Relaxed structures: Zn2Sn2PAs3

In Zn2Sn2PAs3, a fraction x of the P atoms was replaced by N. Every composition used one cell of 16 atoms with 2 of these sites, and the atoms and the lattice relaxed.

Zn2Sn2PAs3 (P1), relaxed in PBEsol (VASP):
16
Lattice="6.4828 -2.8987 -0.0014 3.9085 2.8986 5.1774 -2.5764 -5.8023 5.1834" pbc="T T T"
Zn 4.559 -2.902 0.728
P 5.196 -1.604 2.588
Sn 3.269 -0.078 3.223
As 1.235 -1.506 4.035
Zn 5.829 -2.903 4.449
As 3.907 -4.253 5.181
As 3.908 1.547 5.179
Zn 1.983 -2.904 5.909
As 0.096 -4.41 6.328
As 6.58 -1.509 6.324
Sn 4.548 -5.879 7.137
Sn 4.549 -0.079 7.135
P 2.621 -1.606 7.769
Sn 7.176 -2.98 8.402
As 5.143 -4.407 9.214
Zn 3.254 -2.906 9.63

Zn2Sn2NAs3 (P1), relaxed in PBEsol (VASP):
16
Lattice="6.1376 -2.8091 -0.0103 3.6918 2.8061 4.9731 -2.4457 -5.6211 4.9899" pbc="T T T"
Zn 4.369 -2.647 0.956
N 4.915 -1.448 2.481
Sn 3.211 -0.253 3.015
As 1.118 -1.483 3.924
Zn 5.459 -2.645 4.006
As 3.693 -4.162 4.978
As 3.693 1.456 4.974
Zn 1.923 -2.65 5.943
As 0.127 -4.299 6.043
As 6.265 -1.49 6.03
Sn 4.175 -5.872 6.939
Sn 4.175 -0.254 6.936
N 2.469 -1.451 7.467
Sn 6.902 -3.065 7.992
As 4.809 -4.295 8.901
Zn 3.013 -2.648 8.993
